Relaxed structures: CaLaPrZn

In CaLaPrZn, every Pr atom was replaced by Y, Ce or Lu. Each began in the structure of CaLaPrZn, and the atoms and the lattice relaxed within its symmetry.

CaLaPrZn (I4/mmm), spin-polarized, relaxed in PBEsol (our DFT code):
{"group": "I4/mmm", "cell": {"a": 5.371, "c": 17.224}, "sites": [["Ca", "4c", 0, 0.5, 0], ["La", "4e", 0, 0, 0.3419], ["Pr", "4e", 0, 0, 0.1643], ["Zn", "4d", 0, 0.5, 0.25]]}

CaLaPrZn (I4/mmm), spin-polarized, relaxed in BEEF-vdW (VASP):
{"group": "I4/mmm", "cell": {"a": 5.479, "c": 18.091}, "sites": [["Ca", "4c", 0, 0.5, 0], ["La", "4e", 0, 0, 0.3434], ["Pr", "4e", 0, 0, 0.158], ["Zn", "4d", 0, 0.5, 0.25]]}

CaLaPrZn (I4/mmm), spin-polarized, relaxed in HSE06 (our DFT code):
{"group": "I4/mmm", "cell": {"a": 5.432, "c": 18.374}, "sites": [["Ca", "4c", 0, 0.5, 0], ["La", "4e", 0, 0, 0.343], ["Pr", "4e", 0, 0, 0.1598], ["Zn", "4d", 0, 0.5, 0.25]]}

CaLaYZn (I4/mmm), relaxed in BEEF-vdW (VASP):
{"group": "I4/mmm", "cell": {"a": 5.309, "c": 18.24}, "sites": [["Ca", "4c", 0, 0.5, 0], ["La", "4e", 0, 0, 0.3488], ["Y", "4e", 0, 0, 0.1603], ["Zn", "4d", 0, 0.5, 0.25]]}

CaLaYZn (I4/mmm), relaxed in r2SCAN (our DFT code):
{"group": "I4/mmm", "cell": {"a": 5.289, "c": 18.354}, "sites": [["Ca", "4c", 0, 0.5, 0], ["La", "4e", 0, 0, 0.3473], ["Y", "4e", 0, 0, 0.1646], ["Zn", "4d", 0, 0.5, 0.25]]}

CaLaYZn (I4/mmm), relaxed in HSE06 (our DFT code):
{"group": "I4/mmm", "cell": {"a": 5.318, "c": 18.507}, "sites": [["Ca", "4c", 0, 0.5, 0], ["La", "4e", 0, 0, 0.3443], ["Y", "4e", 0, 0, 0.1596], ["Zn", "4d", 0, 0.5, 0.25]]}

CaLaCeZn (I4/mmm), spin-polarized, relaxed in r2SCAN (our DFT code) (doubtful):
{"group": "I4/mmm", "cell": {"a": 5.431, "c": 17.924}, "sites": [["Ca", "4c", 0, 0.5, 0], ["Ce", "4e", 0, 0, 0.1602], ["La", "4e", 0, 0, 0.3449], ["Zn", "4d", 0, 0.5, 0.25]]}

CaLaCeZn (I4/mmm), spin-polarized, relaxed in HSE06 (our DFT code) (doubtful: it relaxed to a cell whose proportions differ from the given one's by over 8%):
{"group": "I4/mmm", "cell": {"a": 5.453, "c": 18.32}, "sites": [["Ca", "4c", 0, 0.5, 0], ["Ce", "4e", 0, 0, 0.1569], ["La", "4e", 0, 0, 0.3436], ["Zn", "4d", 0, 0.5, 0.25]]}

CaLaLuZn (I4/mmm), relaxed in BEEF-vdW (VASP):
{"group": "I4/mmm", "cell": {"a": 5.253, "c": 18.206}, "sites": [["Ca", "4c", 0, 0.5, 0], ["La", "4e", 0, 0, 0.3475], ["Lu", "4e", 0, 0, 0.1593], ["Zn", "4d", 0, 0.5, 0.25]]}

CaLaLuZn (I4/mmm), relaxed in r2SCAN (our DFT code):
{"group": "I4/mmm", "cell": {"a": 5.215, "c": 18.23}, "sites": [["Ca", "4c", 0, 0.5, 0], ["La", "4e", 0, 0, 0.3468], ["Lu", "4e", 0, 0, 0.164], ["Zn", "4d", 0, 0.5, 0.25]]}

CaLaLuZn (I4/mmm), relaxed in HSE06 (our DFT code):
{"group": "I4/mmm", "cell": {"a": 5.262, "c": 18.462}, "sites": [["Ca", "4c", 0, 0.5, 0], ["La", "4e", 0, 0, 0.3437], ["Lu", "4e", 0, 0, 0.159], ["Zn", "4d", 0, 0.5, 0.25]]}
